Relaxed structures: NbMoReS6

One point defect at a time was put into a sheet of NbMoReS6: S vacancy (next to 1 Mo and 2 Re); S vacancy (next to 2 Nb and 1 Re); S vacancy (next to 2 Mo and 1 Nb). The perfect cell has 27 atoms. Its lattice was held, and the atoms relaxed.

A sheet of NbMoReS6, relaxed in r2SCAN:
27
Lattice="7.2612 6.2914 0 -9.0783 3.1452 0 0 0 16.1919" pbc="T T F"
S -1.178 1.404 6.52
S -4.298 2.434 6.504
S -1.784 4.55 6.52
S -4.904 5.58 6.504
S 3.569 5.58 6.504
S -2.389 7.695 6.52
S -7.242 3.499 6.567
S 1.23 3.499 6.567
S 0.625 6.645 6.567
Nb -3.026 1.048 8.089
Re 2.416 2.096 8.089
Mo -9.058 3.149 8.089
Mo -0.585 3.15 8.089
Nb -3.632 4.194 8.089
Nb 4.841 4.194 8.089
Re 1.811 5.242 8.089
Mo -1.191 6.295 8.089
Re 1.205 8.387 8.089
S -7.242 3.499 9.611
S 1.23 3.499 9.611
S 0.625 6.645 9.611
S -1.178 1.404 9.658
S -4.298 2.434 9.674
S -1.784 4.55 9.658
S -4.904 5.58 9.674
S 3.569 5.58 9.674
S -2.389 7.695 9.658

A sheet of NbMoReS6, relaxed in PBE:
27
Lattice="7.2634 6.2959 0 -9.082 3.1485 0 0 0 16.1919" pbc="T T F"
S -1.179 1.405 6.512
S -4.298 2.437 6.492
S -1.785 4.553 6.512
S -4.904 5.585 6.492
S 3.572 5.585 6.492
S -2.392 7.702 6.512
S -7.246 3.502 6.555
S 1.23 3.502 6.555
S 0.624 6.65 6.555
Re -6.055 2.099 8.089
Re 2.421 2.098 8.089
Mo -9.062 3.152 8.089
Mo -0.586 3.152 8.089
Nb -3.638 4.197 8.089
Nb 4.838 4.196 8.089
Re 1.814 5.247 8.089
Mo -1.192 6.3 8.089
Nb 4.231 7.344 8.089
S -7.246 3.502 9.623
S 1.23 3.502 9.623
S 0.624 6.65 9.623
S -1.179 1.405 9.667
S -4.298 2.437 9.686
S -1.785 4.553 9.667
S -4.904 5.585 9.686
S 3.572 5.585 9.686
S -2.392 7.702 9.667

A sheet of NbMoReS6, relaxed in r2SCAN+D3(BJ):
27
Lattice="7.2342 6.2684 0 -9.0446 3.1339 0 0 0 16.1919" pbc="T T F"
S -1.174 1.399 6.518
S -4.282 2.426 6.502
S -1.777 4.533 6.518
S -4.885 5.56 6.502
S 3.556 5.56 6.502
S -2.381 7.667 6.518
S -7.216 3.486 6.564
S 1.225 3.486 6.564
S 0.622 6.62 6.564
Nb -3.015 1.045 8.089
Re 2.407 2.089 8.089
Mo -9.024 3.138 8.089
Mo -0.583 3.138 8.089
Nb -3.619 4.179 8.089
Nb 4.823 4.179 8.089
Re 1.804 5.223 8.089
Mo -1.187 6.272 8.089
Re 1.201 8.357 8.089
S -7.216 3.486 9.614
S 1.225 3.486 9.614
S 0.622 6.62 9.614
S -1.174 1.399 9.66
S -4.282 2.426 9.677
S -1.777 4.533 9.66
S -4.885 5.56 9.677
S 3.556 5.56 9.677
S -2.381 7.667 9.66

A neutral S vacancy (next to 1 Mo and 2 Re) in a sheet of NbMoReS6, 27-atom cell, relaxed in r2SCAN:
26
Lattice="7.2612 6.2914 0 -9.0783 3.1452 0 0 0 16.1919" pbc="T T F"
S -1.119 1.39 6.523
S -4.376 2.478 6.509
S -1.782 4.55 6.543
S -4.96 5.511 6.509
S 3.552 5.577 6.473
S -2.34 7.73 6.523
S 1.246 3.432 6.581
S 0.614 6.713 6.581
Nb 4.83 4.188 8.047
Nb 4.222 7.342 8.047
Re -6.067 2.136 8.135
Mo -0.561 3.128 8.094
Mo -9.011 3.158 8.085
Nb -3.664 4.188 8.098
Re -6.657 5.2 8.135
Re 1.802 5.24 8.078
Mo -1.177 6.324 8.094
S -1.177 1.369 9.64
S -7.246 3.498 9.631
S 1.25 3.496 9.622
S -1.779 4.551 9.643
S 3.58 5.583 9.631
S 0.642 6.655 9.622
S -2.402 7.729 9.64
S -4.302 2.42 9.686
S -4.913 5.592 9.686

A neutral S vacancy (next to 1 Mo and 2 Re) in a sheet of NbMoReS6, 27-atom cell, relaxed in PBE:
26
Lattice="7.2634 6.2959 0 -9.082 3.1485 0 0 0 16.1919" pbc="T T F"
S -1.12 1.39 6.514
S -4.377 2.481 6.497
S -1.783 4.554 6.533
S -4.961 5.516 6.497
S 3.553 5.581 6.46
S -2.343 7.738 6.514
S 1.247 3.433 6.569
S 0.614 6.72 6.569
Nb 4.827 4.189 8.046
Nb 4.219 7.347 8.046
Re -6.067 2.139 8.137
Mo -0.562 3.13 8.093
Mo -9.015 3.161 8.086
Nb -3.668 4.191 8.097
Re -6.657 5.205 8.137
Re 1.803 5.245 8.076
Mo -1.178 6.33 8.093
S -1.18 1.369 9.648
S -7.25 3.501 9.647
S 1.249 3.5 9.633
S 3.581 5.587 9.641
S 0.641 6.659 9.633
S -2.406 7.735 9.648
S -4.299 2.423 9.697
S -1.78 4.555 9.65
S -4.911 5.599 9.697

A neutral S vacancy (next to 2 Nb and 1 Re) in a sheet of NbMoReS6, 27-atom cell, relaxed in r2SCAN:
26
Lattice="7.2612 6.2914 0 -9.0783 3.1452 0 0 0 16.1919" pbc="T T F"
S -1.161 1.407 6.492
S -4.31 2.489 6.492
S -1.826 4.558 6.52
S 3.578 5.525 6.492
S -2.426 7.672 6.52
S 1.322 3.459 6.587
S -7.172 3.569 6.587
S 0.628 6.645 6.583
Nb -3.025 1.049 8.047
Re -6.052 2.127 8.09
Mo -0.579 3.149 8.072
Mo -9.052 3.152 8.072
Nb -3.673 4.219 8.095
Re 1.826 5.215 8.09
Mo -1.222 6.289 8.082
Nb -4.266 7.301 8.095
Re -6.652 5.243 8.191
S -1.186 1.403 9.619
S -7.258 3.482 9.642
S 1.209 3.509 9.642
S -1.811 4.533 9.642
S 0.625 6.645 9.587
S -2.421 7.701 9.642
S -4.277 2.447 9.663
S -4.893 5.582 9.714
S 3.593 5.577 9.663

A neutral S vacancy (next to 2 Nb and 1 Re) in a sheet of NbMoReS6, 27-atom cell, relaxed in PBE:
26
Lattice="7.2634 6.2959 0 -9.082 3.1485 0 0 0 16.1919" pbc="T T F"
S -1.163 1.408 6.483
S -4.31 2.493 6.479
S -1.829 4.562 6.509
S 3.581 5.528 6.479
S -2.429 7.677 6.509
S 1.322 3.46 6.575
S -7.175 3.575 6.575
S 0.628 6.651 6.573
Nb 4.23 7.344 8.045
Re -6.05 2.132 8.089
Mo -9.056 3.154 8.071
Mo -0.58 3.153 8.071
Nb -3.677 4.223 8.094
Re 1.831 5.218 8.089
Mo -1.224 6.294 8.083
Nb -4.27 7.306 8.094
Re -6.652 5.249 8.192
S -1.189 1.404 9.626
S 0.625 6.65 9.596
S -4.275 2.451 9.674
S -7.264 3.485 9.654
S 1.206 3.511 9.654
S -1.813 4.535 9.652
S -4.891 5.588 9.728
S 3.599 5.581 9.674
S -2.424 7.709 9.652

A neutral S vacancy (next to 2 Mo and 1 Nb) in a sheet of NbMoReS6, 27-atom cell, relaxed in r2SCAN:
26
Lattice="7.2612 6.2914 0 -9.0783 3.1452 0 0 0 16.1919" pbc="T T F"
S -1.198 1.475 6.523
S -4.261 2.451 6.506
S -7.237 3.5 6.535
S -4.863 5.579 6.506
S 3.564 5.58 6.522
S -2.382 7.622 6.523
S 1.174 3.533 6.567
S 0.584 6.592 6.567
Nb -3.014 1.063 8.092
Re 2.414 2.096 8.067
Mo -9.047 3.151 8.061
Mo -0.609 3.198 8.125
Nb -3.597 4.201 8.108
Re 1.791 5.238 8.101
Mo -1.195 6.241 8.125
Nb -4.221 7.33 8.092
Re 1.203 8.387 8.067
S -7.243 3.498 9.574
S 1.222 3.479 9.617
S 0.609 6.66 9.617
S -1.153 1.413 9.653
S -4.304 2.459 9.668
S -1.799 4.547 9.692
S -4.901 5.555 9.668
S 3.571 5.581 9.671
S -2.363 7.697 9.653

A neutral S vacancy (next to 2 Mo and 1 Nb) in a sheet of NbMoReS6, 27-atom cell, relaxed in PBE:
26
Lattice="7.2634 6.2959 0 -9.082 3.1485 0 0 0 16.1919" pbc="T T F"
S -1.199 1.476 6.514
S -4.261 2.453 6.492
S -7.24 3.503 6.524
S -4.864 5.584 6.492
S 3.567 5.584 6.51
S -2.384 7.628 6.514
S 1.172 3.535 6.556
S 0.582 6.597 6.556
Nb -3.019 1.065 8.092
Re 2.419 2.101 8.066
Mo -9.053 3.154 8.06
Mo -0.608 3.194 8.127
Nb -3.606 4.203 8.105
Re 1.793 5.242 8.101
Mo -1.197 6.253 8.127
Nb -4.226 7.335 8.092
Re 1.207 8.392 8.066
S -7.246 3.502 9.584
S 1.223 3.481 9.63
S 0.609 6.667 9.63
S -1.153 1.411 9.663
S -4.304 2.463 9.678
S -1.802 4.55 9.698
S -4.9 5.559 9.678
S 3.574 5.585 9.682
S -2.365 7.706 9.663

A neutral S vacancy (next to 2 Mo and 1 Nb) in a sheet of NbMoReS6, 27-atom cell, relaxed in r2SCAN+D3(BJ):
26
Lattice="7.2342 6.2684 0 -9.0446 3.1339 0 0 0 16.1919" pbc="T T F"
S -1.194 1.471 6.52
S -4.243 2.443 6.503
S -7.211 3.487 6.532
S -4.843 5.558 6.503
S 3.551 5.559 6.518
S -2.373 7.593 6.52
S 1.167 3.52 6.564
S 0.581 6.567 6.564
Nb -3.003 1.059 8.092
Re 2.405 2.088 8.067
Mo -9.014 3.14 8.06
Mo -0.609 3.188 8.125
Nb -3.58 4.186 8.108
Re 1.784 5.219 8.101
Mo -1.192 6.216 8.125
Nb -4.206 7.304 8.092
Re 1.198 8.357 8.067
S -7.217 3.486 9.576
S 1.217 3.466 9.62
S 0.606 6.636 9.62
S -1.149 1.408 9.655
S -4.288 2.451 9.669
S -1.792 4.53 9.7
S -4.882 5.534 9.669
S 3.558 5.561 9.674
S -2.354 7.669 9.655
